Relaxed structures: Ag2InGaTe4

Hydrostatic pressure was applied to Ag2InGaTe4. The atoms and the lattice relaxed at each pressure.

Ag2InGaTe4 (I-4), relaxed in HSE06 (our DFT code):
{"group": "I-4", "cell": {"a": 6.454, "c": 12.496}, "sites": [["Ag", "2a", 0, 0, 0], ["Ag", "2d", 0, 0.5, 0.75], ["Ga", "2c", 0, 0.5, 0.25], ["In", "2b", 0, 0, 0.5], ["Te", "8g", 0.2378, 0.2605, 0.1301]]}

Ag2InGaTe4 (I-4), relaxed in PBEsol+D3(BJ) (GPAW):
{"group": "I-4", "cell": {"a": 6.261, "c": 12.294}, "sites": [["Ag", "2a", 0, 0, 0], ["Ag", "2d", 0, 0.5, 0.75], ["Ga", "2c", 0, 0.5, 0.25], ["In", "2b", 0, 0, 0.5], ["Te", "8g", 0.2383, 0.2514, 0.13]]}

Ag2InGaTe4 (I-4), relaxed in r2SCANh (our DFT code):
{"group": "I-4", "cell": {"a": 6.435, "c": 12.453}, "sites": [["Ag", "2a", 0, 0, 0], ["Ag", "2d", 0, 0.5, 0.75], ["Ga", "2c", 0, 0.5, 0.25], ["In", "2b", 0, 0, 0.5], ["Te", "8g", 0.2374, 0.2599, 0.1302]]}

Ag2InGaTe4 (I-4), relaxed in rev-vdW-DF2 (CP2K):
{"group": "I-4", "cell": {"a": 6.498, "c": 12.665}, "sites": [["Ag", "2a", 0, 0, 0], ["Ag", "2d", 0, 0.5, 0.75], ["Ga", "2c", 0, 0.5, 0.25], ["In", "2b", 0, 0, 0.5], ["Te", "8g", 0.2377, 0.2556, 0.1302]]}

Ag2InGaTe4 (I-4), at 2 GPa, relaxed in HSE06 (our DFT code):
{"group": "I-4", "cell": {"a": 6.363, "c": 12.317}, "sites": [["Ag", "2a", 0, 0, 0], ["Ag", "2d", 0, 0.5, 0.75], ["Ga", "2c", 0, 0.5, 0.25], ["In", "2b", 0, 0, 0.5], ["Te", "8g", 0.2378, 0.2587, 0.1302]]}

Ag2InGaTe4 (I-4), at 2 GPa, relaxed in PBEsol (our DFT code):
{"group": "I-4", "cell": {"a": 6.268, "c": 12.299}, "sites": [["Ag", "2a", 0, 0, 0], ["Ag", "2d", 0, 0.5, 0.75], ["Ga", "2c", 0, 0.5, 0.25], ["In", "2b", 0, 0, 0.5], ["Te", "8g", 0.2376, 0.2519, 0.1303]]}

Ag2InGaTe4 (I-4), at 2 GPa, relaxed in r2SCAN (our DFT code):
{"group": "I-4", "cell": {"a": 6.352, "c": 12.321}, "sites": [["Ag", "2a", 0, 0, 0], ["Ag", "2d", 0, 0.5, 0.75], ["Ga", "2c", 0, 0.5, 0.25], ["In", "2b", 0, 0, 0.5], ["Te", "8g", 0.2373, 0.2569, 0.1303]]}

Ag2InGaTe4 (I-4), at 2 GPa, relaxed in r2SCANh (our DFT code):
{"group": "I-4", "cell": {"a": 6.35, "c": 12.28}, "sites": [["Ag", "2a", 0, 0, 0], ["Ag", "2d", 0, 0.5, 0.75], ["Ga", "2c", 0, 0.5, 0.25], ["In", "2b", 0, 0, 0.5], ["Te", "8g", 0.2374, 0.2583, 0.1303]]}

Ag2InGaTe4 (I-4), at 4 GPa, relaxed in HSE06 (our DFT code):
{"group": "I-4", "cell": {"a": 6.291, "c": 12.162}, "sites": [["Ag", "2a", 0, 0, 0], ["Ag", "2d", 0, 0.5, 0.75], ["Ga", "2c", 0, 0.5, 0.25], ["In", "2b", 0, 0, 0.5], ["Te", "8g", 0.2377, 0.2574, 0.1302]]}

Ag2InGaTe4 (I-4), at 4 GPa, relaxed in PBEsol (our DFT code):
{"group": "I-4", "cell": {"a": 6.203, "c": 12.151}, "sites": [["Ag", "2a", 0, 0, 0], ["Ag", "2d", 0, 0.5, 0.75], ["Ga", "2c", 0, 0.5, 0.25], ["In", "2b", 0, 0, 0.5], ["Te", "8g", 0.2376, 0.2515, 0.1304]]}

Ag2InGaTe4 (I-4), at 4 GPa, relaxed in r2SCAN (our DFT code):
{"group": "I-4", "cell": {"a": 6.284, "c": 12.165}, "sites": [["Ag", "2a", 0, 0, 0], ["Ag", "2d", 0, 0.5, 0.75], ["Ga", "2c", 0, 0.5, 0.25], ["In", "2b", 0, 0, 0.5], ["Te", "8g", 0.2372, 0.2559, 0.1304]]}

Ag2InGaTe4 (I-4), at 4 GPa, relaxed in r2SCANh (our DFT code):
{"group": "I-4", "cell": {"a": 6.281, "c": 12.129}, "sites": [["Ag", "2a", 0, 0, 0], ["Ag", "2d", 0, 0.5, 0.75], ["Ga", "2c", 0, 0.5, 0.25], ["In", "2b", 0, 0, 0.5], ["Te", "8g", 0.2374, 0.2572, 0.1303]]}

Ag2InGaTe4 (I-4), at 8 GPa, relaxed in HSE06 (our DFT code):
{"group": "I-4", "cell": {"a": 6.183, "c": 11.89}, "sites": [["Ag", "2a", 0, 0, 0], ["Ag", "2d", 0, 0.5, 0.75], ["Ga", "2c", 0, 0.5, 0.25], ["In", "2b", 0, 0, 0.5], ["Te", "8g", 0.2376, 0.2558, 0.1303]]}

Ag2InGaTe4 (I-4), at 8 GPa, relaxed in PBEsol (our DFT code):
{"group": "I-4", "cell": {"a": 6.105, "c": 11.888}, "sites": [["Ag", "2a", 0, 0, 0], ["Ag", "2d", 0, 0.5, 0.75], ["Ga", "2c", 0, 0.5, 0.25], ["In", "2b", 0, 0, 0.5], ["Te", "8g", 0.2375, 0.2511, 0.1305]]}

Ag2InGaTe4 (I-4), at 8 GPa, relaxed in PBEsol+D3(BJ) (GPAW):
{"group": "I-4", "cell": {"a": 6.053, "c": 11.744}, "sites": [["Ag", "2a", 0, 0, 0], ["Ag", "2d", 0, 0.5, 0.75], ["Ga", "2c", 0, 0.5, 0.25], ["In", "2b", 0, 0, 0.5], ["Te", "8g", 0.2382, 0.2503, 0.1302]]}

Ag2InGaTe4 (I-4), at 8 GPa, relaxed in r2SCANh (our DFT code):
{"group": "I-4", "cell": {"a": 6.178, "c": 11.86}, "sites": [["Ag", "2a", 0, 0, 0], ["Ag", "2d", 0, 0.5, 0.75], ["Ga", "2c", 0, 0.5, 0.25], ["In", "2b", 0, 0, 0.5], ["Te", "8g", 0.2373, 0.2557, 0.1305]]}

Ag2InGaTe4 (I-4), at 8 GPa, relaxed in rev-vdW-DF2 (CP2K):
{"group": "I-4", "cell": {"a": 6.231, "c": 11.954}, "sites": [["Ag", "2a", 0, 0, 0], ["Ag", "2d", 0, 0.5, 0.75], ["Ga", "2c", 0, 0.5, 0.25], ["In", "2b", 0, 0, 0.5], ["Te", "8g", 0.2375, 0.2535, 0.1305]]}
